Relaxed structures: Al4TeSeP2

Hydrostatic pressure was applied to Al4TeSeP2. The atoms and the lattice relaxed at each pressure.

Al4TeSeP2 (Fmm2), at 1.5 GPa, relaxed in PBEsol (GPAW):
{"group": "Fmm2", "cell": {"a": 6.192, "b": 9.414, "c": 10.959}, "sites": [["Al", "8b", 0.25, 0.25, 0.1971], ["Al", "8d", 0.2362, 0, 0.0188], ["P", "8c", 0, 0.1968, 0.0217], ["Se", "4a", 0, 0, 0.6976], ["Te", "4a", 0, 0, 0.3272]]}

Al4TeSeP2 (Fmm2), at 3 GPa, relaxed in PBEsol (GPAW):
{"group": "Fmm2", "cell": {"a": 6.157, "b": 9.331, "c": 10.754}, "sites": [["Al", "8b", 0.25, 0.25, 0.1991], ["Al", "8d", 0.236, 0, 0.0189], ["P", "8c", 0, 0.1984, 0.0191], ["Se", "4a", 0, 0, 0.7011], ["Te", "4a", 0, 0, 0.3246]]}

Al4TeSeP2 (Fmm2), at 6 GPa, relaxed in PBEsol (GPAW):
{"group": "Fmm2", "cell": {"a": 6.108, "b": 9.179, "c": 10.423}, "sites": [["Al", "8b", 0.25, 0.25, 0.2028], ["Al", "8d", 0.2358, 0, 0.019], ["P", "8c", 0, 0.2015, 0.0147], ["Se", "4a", 0, 0, 0.7065], ["Te", "4a", 0, 0, 0.3204]]}
